Relaxed structures: NdSF

Films of NdSF with (100) faces were cut to different thicknesses. Each has the bulk's composition, and bare surfaces. The in-plane lattice was held at the bulk's, and all atoms relaxed.

The (100) surface of NdSF (P4/nmm), 3.9 Å film, spin-polarized, relaxed in PBEsol:
6
Lattice="3.8912 0 0 0 6.8023 0 0 0 14.9456" pbc="T T F"
S 1.946 3.942 6.013
F 0 0.56 6.647
Nd 1.946 1.705 7.48
Nd 0 5.098 7.466
F 1.946 6.243 8.298
S 0 2.86 8.932

The (100) surface of NdSF (P4/nmm), 3.9 Å film, spin-polarized, relaxed in r2SCAN:
6
Lattice="3.9273 0 0 0 6.9612 0 0 0 14.9456" pbc="T T F"
S 1.964 4.005 5.987
F 0 0.577 6.688
Nd 0 5.21 7.434
Nd 1.964 1.751 7.512
F 1.964 6.384 8.258
S 0 2.956 8.959

The (100) surface of NdSF (P4/nmm), 5.8 Å film, spin-polarized, relaxed in PBEsol:
9
Lattice="3.8912 0 0 0 6.8023 0 0 0 16.8912" pbc="T T F"
F 0 0.953 5.475
Nd 1.946 1.458 6.522
S 1.946 4.141 6.533
S 0 1.983 8.446
Nd 0 4.727 8.446
F 1.946 6.56 8.446
Nd 1.946 1.458 10.369
S 1.946 4.141 10.358
F 0 0.953 11.416

The (100) surface of NdSF (P4/nmm), 9.7 Å film, spin-polarized, relaxed in r2SCAN:
15
Lattice="3.9273 0 0 0 6.9612 0 0 0 20.7825" pbc="T T F"
F 0 1.155 5.486
Nd 1.964 1.694 6.527
S 1.964 4.394 6.478
F 1.964 6.811 8.3
Nd 0 5.044 8.383
S 0 2.195 8.491
Nd 1.964 1.272 10.391
S 1.964 4.273 10.391
F 0 6.703 10.391
S 0 2.195 12.291
Nd 0 5.044 12.399
F 1.964 6.811 12.482
Nd 1.964 1.694 14.256
S 1.964 4.394 14.305
F 0 1.155 15.297
